Relaxed structures: RuCuAl4

In RuCuAl4, every Ru atom was replaced by Rh or Pt. Each began in the structure of RuCuAl4, and the atoms and the lattice relaxed within its symmetry.

RuCuAl4 (I422), relaxed in optB88-vdW (SIESTA):
{"group": "I422", "cell": {"a": 6.042, "c": 5.201}, "sites": [["Al", "8j", 0.172, 0.328, 0.25], ["Cu", "2a", 0, 0, 0], ["Ru", "2b", 0, 0, 0.5]]}

RhCuAl4 (I422), relaxed in optB88-vdW (SIESTA):
{"group": "I422", "cell": {"a": 6.089, "c": 5.064}, "sites": [["Al", "8j", 0.162, 0.338, 0.25], ["Cu", "2a", 0, 0, 0], ["Rh", "2b", 0, 0, 0.5]]}

PtCuAl4 (I422), relaxed in optB88-vdW (SIESTA):
{"group": "I422", "cell": {"a": 6.194, "c": 5.035}, "sites": [["Al", "8j", 0.1548, 0.3452, 0.25], ["Cu", "2a", 0, 0, 0], ["Pt", "2b", 0, 0, 0.5]]}
